Relaxed structures: CaCo2O4

The crystal structure of CaCo2O4 was changed from Pnma to Fd-3m, Cmcm or I41/amd. The composition was held, and the atoms and the lattice relaxed within each structure's symmetry.

CaCo2O4 (Fd-3m), relaxed in r2SCAN (VASP):
{"group": "Fd-3m", "origin": 2, "cell": {"a": 8.435}, "sites": [["Ca", "8b", 0.125, 0.125, 0.625], ["Co", "16c", 0, 0, 0], ["O", "32e", 0.0218, 0.0218, 0.2282]]}

CaCo2O4 (Fd-3m), relaxed in PBEsol (VASP):
{"group": "Fd-3m", "origin": 2, "cell": {"a": 8.386}, "sites": [["Ca", "8b", 0.125, 0.125, 0.625], ["Co", "16c", 0, 0, 0], ["O", "32e", 0.0224, 0.0224, 0.2276]]}

CaCo2O4 (Cmcm), relaxed in r2SCAN (VASP):
{"group": "Cmcm", "cell": {"a": 2.923, "b": 9.433, "c": 9.634}, "sites": [["Ca", "4c", 0, 0.39, 0.25], ["Co", "8f", 0, 0.1387, 0.0684], ["O", "4b", 0, 0.5, 0], ["O", "4c", 0, 0.0635, 0.25], ["O", "8f", 0, 0.2373, 0.6041]]}

CaCo2O4 (Cmcm), relaxed in PBEsol (VASP):
{"group": "Cmcm", "cell": {"a": 2.933, "b": 9.434, "c": 9.468}, "sites": [["Ca", "4c", 0, 0.3916, 0.25], ["Co", "8f", 0, 0.1403, 0.0695], ["O", "4b", 0, 0.5, 0], ["O", "4c", 0, 0.0637, 0.25], ["O", "8f", 0, 0.2373, 0.6041]]}
